Relaxed structures: NbC

A uniaxial stress strained NbC along [111]. Positive strain is tensile. The atoms and the rest of the lattice relaxed, so that the only stress is the imposed one.

NbC (Fm-3m), +0.75% uniaxial strain along [111], relaxed in PBEsol (our DFT code):
{"group": "R-3m", "cell": {"a": 3.14, "c": 7.765}, "sites": [["C", "3b", 0, 0, 0.5], ["Nb", "3a", 0, 0, 0]]}

NbC (Fm-3m), +0.75% uniaxial strain along [111], relaxed in LDA (VASP):
{"group": "R-3m", "cell": {"a": 3.143, "c": 7.772}, "sites": [["C", "3b", 0, 0, 0.5], ["Nb", "3a", 0, 0, 0]]}

NbC (Fm-3m), +0.75% uniaxial strain along [111], relaxed in BEEF-vdW (VASP):
{"group": "R-3m", "cell": {"a": 3.165, "c": 7.827}, "sites": [["C", "3b", 0, 0, 0.5], ["Nb", "3a", 0, 0, 0]]}

NbC (Fm-3m), +0.75% uniaxial strain along [111], relaxed in r2SCAN (VASP):
{"group": "R-3m", "cell": {"a": 3.162, "c": 7.82}, "sites": [["C", "3b", 0, 0, 0.5], ["Nb", "3a", 0, 0, 0]]}

NbC (Fm-3m), +0.75% uniaxial strain along [111], relaxed in HSE06 (our DFT code):
{"group": "R-3m", "cell": {"a": 3.143, "c": 7.77}, "sites": [["C", "3b", 0, 0, 0.5], ["Nb", "3a", 0, 0, 0]]}

NbC (Fm-3m), +0.75% uniaxial strain along [111], relaxed in optB88-vdW (CP2K):
{"group": "R-3m", "cell": {"a": 3.181, "c": 7.866}, "sites": [["C", "3b", 0, 0, 0.5], ["Nb", "3a", 0, 0, 0]]}

NbC (Fm-3m), +1.5% uniaxial strain along [111], relaxed in PBEsol (our DFT code):
{"group": "R-3m", "cell": {"a": 3.134, "c": 7.823}, "sites": [["C", "3b", 0, 0, 0.5], ["Nb", "3a", 0, 0, 0]]}

NbC (Fm-3m), +1.5% uniaxial strain along [111], relaxed in LDA (VASP):
{"group": "R-3m", "cell": {"a": 3.137, "c": 7.83}, "sites": [["C", "3b", 0, 0, 0.5], ["Nb", "3a", 0, 0, 0]]}

NbC (Fm-3m), +1.5% uniaxial strain along [111], relaxed in BEEF-vdW (VASP):
{"group": "R-3m", "cell": {"a": 3.159, "c": 7.885}, "sites": [["C", "3b", 0, 0, 0.5], ["Nb", "3a", 0, 0, 0]]}

NbC (Fm-3m), +1.5% uniaxial strain along [111], relaxed in r2SCAN (VASP):
{"group": "R-3m", "cell": {"a": 3.157, "c": 7.878}, "sites": [["C", "3b", 0, 0, 0.5], ["Nb", "3a", 0, 0, 0]]}

NbC (Fm-3m), +1.5% uniaxial strain along [111], relaxed in HSE06 (our DFT code):
{"group": "R-3m", "cell": {"a": 3.138, "c": 7.828}, "sites": [["C", "3b", 0, 0, 0.5], ["Nb", "3a", 0, 0, 0]]}

NbC (Fm-3m), +1.5% uniaxial strain along [111], relaxed in optB88-vdW (CP2K):
{"group": "R-3m", "cell": {"a": 3.175, "c": 7.924}, "sites": [["C", "3b", 0, 0, 0.5], ["Nb", "3a", 0, 0, 0]]}

NbC (Fm-3m), +2.25% uniaxial strain along [111], relaxed in PBEsol (our DFT code):
{"group": "R-3m", "cell": {"a": 3.128, "c": 7.881}, "sites": [["C", "3b", 0, 0, 0.5], ["Nb", "3a", 0, 0, 0]]}

NbC (Fm-3m), +2.25% uniaxial strain along [111], relaxed in LDA (VASP):
{"group": "R-3m", "cell": {"a": 3.13, "c": 7.887}, "sites": [["C", "3b", 0, 0, 0.5], ["Nb", "3a", 0, 0, 0]]}

NbC (Fm-3m), +2.25% uniaxial strain along [111], relaxed in BEEF-vdW (VASP):
{"group": "R-3m", "cell": {"a": 3.153, "c": 7.943}, "sites": [["C", "3b", 0, 0, 0.5], ["Nb", "3a", 0, 0, 0]]}

NbC (Fm-3m), +2.25% uniaxial strain along [111], relaxed in r2SCAN (VASP):
{"group": "R-3m", "cell": {"a": 3.151, "c": 7.936}, "sites": [["C", "3b", 0, 0, 0.5], ["Nb", "3a", 0, 0, 0]]}

NbC (Fm-3m), +2.25% uniaxial strain along [111], relaxed in HSE06 (our DFT code):
{"group": "R-3m", "cell": {"a": 3.132, "c": 7.886}, "sites": [["C", "3b", 0, 0, 0.5], ["Nb", "3a", 0, 0, 0]]}

NbC (Fm-3m), +2.25% uniaxial strain along [111], relaxed in optB88-vdW (CP2K):
{"group": "R-3m", "cell": {"a": 3.169, "c": 7.983}, "sites": [["C", "3b", 0, 0, 0.5], ["Nb", "3a", 0, 0, 0]]}

NbC (Fm-3m), +2.25% uniaxial strain along [111], other dimensions held, relaxed in PBEsol (our DFT code):
{"group": "R-3m", "cell": {"a": 3.147, "c": 7.881}, "sites": [["C", "3b", 0, 0, 0.5], ["Nb", "3a", 0, 0, 0]]}

NbC (Fm-3m), +2.25% uniaxial strain along [111], other dimensions held, relaxed in LDA (VASP):
{"group": "R-3m", "cell": {"a": 3.149, "c": 7.887}, "sites": [["C", "3b", 0, 0, 0.5], ["Nb", "3a", 0, 0, 0]]}

NbC (Fm-3m), +2.25% uniaxial strain along [111], other dimensions held, relaxed in BEEF-vdW (VASP):
{"group": "R-3m", "cell": {"a": 3.171, "c": 7.943}, "sites": [["C", "3b", 0, 0, 0.5], ["Nb", "3a", 0, 0, 0]]}

NbC (Fm-3m), +2.25% uniaxial strain along [111], other dimensions held, relaxed in r2SCAN (VASP):
{"group": "R-3m", "cell": {"a": 3.169, "c": 7.936}, "sites": [["C", "3b", 0, 0, 0.5], ["Nb", "3a", 0, 0, 0]]}

NbC (Fm-3m), +2.25% uniaxial strain along [111], other dimensions held, relaxed in HSE06 (our DFT code):
{"group": "R-3m", "cell": {"a": 3.148, "c": 7.886}, "sites": [["C", "3b", 0, 0, 0.5], ["Nb", "3a", 0, 0, 0]]}

NbC (Fm-3m), +2.25% uniaxial strain along [111], other dimensions held, relaxed in optB88-vdW (CP2K):
{"group": "R-3m", "cell": {"a": 3.187, "c": 7.983}, "sites": [["C", "3b", 0, 0, 0.5], ["Nb", "3a", 0, 0, 0]]}
